Relaxed structures: SnZnSeTe

In SnZnSeTe, every Zn atom was replaced by Mg, Cd or Hg. Each began in the structure of SnZnSeTe, and the atoms and the lattice relaxed within its symmetry.

SnCdSeTe (R3m), relaxed in PBE+D3(BJ) (VASP):
{"group": "R3m", "cell": {"a": 4.34, "c": 23.999}, "sites": [["Cd", "3a", 0, 0, 0.9948], ["Se", "3a", 0, 0, 0.8337], ["Sn", "3a", 0, 0, 0.1142], ["Te", "3a", 0, 0, 0.6151]]}

SnHgSeTe (R3m), relaxed in PBE+D3(BJ) (VASP):
{"group": "R3m", "cell": {"a": 4.352, "c": 23.876}, "sites": [["Hg", "3a", 0, 0, 0.9963], ["Se", "3a", 0, 0, 0.833], ["Sn", "3a", 0, 0, 0.1139], ["Te", "3a", 0, 0, 0.6145]]}

SnCdSeTe (R3m), held on the lattice of SnZnSeTe, relaxed in PBE+D3(BJ) (VASP):
{"group": "R3m", "cell": {"a": 4.184, "c": 23.621}, "sites": [["Cd", "3a", 0, 0, 0.0029], ["Se", "3a", 0, 0, 0.1626], ["Sn", "3a", 0, 0, 0.8853], ["Te", "3a", 0, 0, 0.3915]]}
